Monoclinic Ti2Ta4N3 from first principles

This crystal was modelled from Ti2Nb4N3 (Cm; itself made from Nb2N by substitution) by replacing Nb by Ta.

Method
r2SCAN: meta-GGA DFT (our DFT code), gave the structure
PBEsol: plane-wave DFT (our DFT code), relaxed for itself

Computing times, on virtual CPUs of a shared AMD EPYC server
Method | k-points | One run
r2SCAN (our DFT code) | 7×7×6 | 68 s on 1 CPU
PBEsol (our DFT code) | 7×7×6 | 78 s on 1 CPU
mBEEF (VASP) | 7×7×6 | not given
LAK (VASP) | 7×7×6 | not given
HSE06 (our DFT code) | 7×7×6 | 2.8 min on 4 CPUs
One run is the wall time to compute the 9-atom cell from scratch, at fixed geometry with those k-points, plus any analysis of its bands, orbitals and charges, which differs between methods.

The resistivity is only the part that phonons cause in a perfect, ordered crystal, by the Boltzmann equation with harmonic phonons and no thermal expansion. In tests, half of 74 compounds measured 1.1 to 2 times r2SCAN's value, or 1.2 to 2.1 times PBEsol's, in part from their defects. A quarter measured more, carbides often several times as much, and a few about a third less than was computed. Spin-orbit coupling is left out, and can matter with Ta: in tests with Ta, W, Re, Ir and Pt, leaving it out put the resistivity 4 to 36% low. The mean over directions is the inverse of the mean conductivity, and is near a polycrystal's value.

Structure
The crystal is monoclinic (Cm). Its primitive cell in POSCAR format:
Ti2Ta4N3
1.0
2.635 -4.5276 -0.0167
2.635 4.5276 -0.0167
-0.0313 0 4.8612
N Ti Ta
3 2 4
Direct
0.3315 0.6631 0.4932
0.6631 0.3315 0.4932
0.0023 0.0023 0.0081
0.3348 0.9977 0.2496
0.9977 0.3348 0.2496
0.664 0.664 0.2436
0.3359 0.3359 0.7622
0.6669 0.0037 0.7502
0.0037 0.6669 0.7502

Stability
At 0 K, r2SCAN finds no imaginary vibration in a supercell of 108 atoms.

Properties
Property | r2SCAN | PBEsol
Formation energy (eV/atom) | −1.211 | −1.224
Volume per atom (Å³) | 12.89 | 12.68
Resistivity from phonons at 300 K (mean over directions), in μΩ cm | 30.1 | 27.2
Bulk modulus (GPa) | n/a | 275

It has no band gap in r2SCAN, and the states at the Fermi level are mainly Ta d and Ti d. It has none in HSE06 either.